Trigonal Ca4RhAu3 from first principles

The starting structure is a calculated one from the Alexandria database (agm005953002).

How was it computed?
Structure relaxed by r2SCAN in our DFT code. Also run on that structure: the hybrid HSE06 (our DFT code). Relaxed separately: PBEsol (our DFT code) and the machine-learned potential MACE-MPA-0.

Computing times, on virtual CPUs of a shared Intel Xeon server
Method | k-points | One run
r2SCAN (our DFT code) | 9×9×9 | 2 min on 1 CPU
r2SCAN (VASP) | 9×9×9 | not given
PBEsol (our DFT code) | 9×9×9 | 72 s on 1 CPU
r2SCAN+D3(BJ)+SOC (our DFT code) | 9×9×9 | 2.1 min on 4 CPUs
HSE06 (our DFT code) | 9×9×9 | 1.8 min on 16 CPUs
MACE-MPA-0 | n/a | under 1 s on 1 CPU
One run is the wall time to compute the 8-atom cell from scratch, at fixed geometry with those k-points, plus any analysis of its bands, orbitals and charges, which differs between methods.

HSE06 tends to make a metal's bands too wide and its moments too large, so a GGA is often nearer to measurement. The density of states is a broadened average over interpolated bands, and can be 20% or more from the value at the Fermi level itself.

Where are the atoms?
Trigonal, R-3m (No. 166, hexagonal axes), with a = 5.027 Å, c = 24.685 Å
Ca 6c (0, 0, 0.1216), 6c (0, 0, 0.3723)
Rh 3a (0, 0, 0)
Au 3b (0, 0, 1/2), 6c (0, 0, 0.2515)

What does the calculation predict?
Formation energy (eV/atom): r2SCAN gives −0.697, PBEsol gives −0.624, MACE-MPA-0 gives −0.679
Volume per atom (Å³): r2SCAN gives 22.51, PBEsol gives 21.82, MACE-MPA-0 gives 23.11
Bulk modulus (GPa): PBEsol gives 61, MACE-MPA-0 gives 50
Density of states at E_F (states/eV per atom): r2SCAN gives 0.48, HSE06 gives 0.38, PBEsol gives 0.49
Shear modulus (GPa): PBEsol gives 26, MACE-MPA-0 gives 22
Debye temperature from elasticity (K): PBEsol gives 212, MACE-MPA-0 gives 197
Highest phonon at Γ (cm⁻¹): PBEsol gives 220, MACE-MPA-0 gives 193

It has no band gap in r2SCAN. It has none in HSE06 either.

What is known of its stability?
At 0 K, PBEsol finds no imaginary vibration at the zone centre.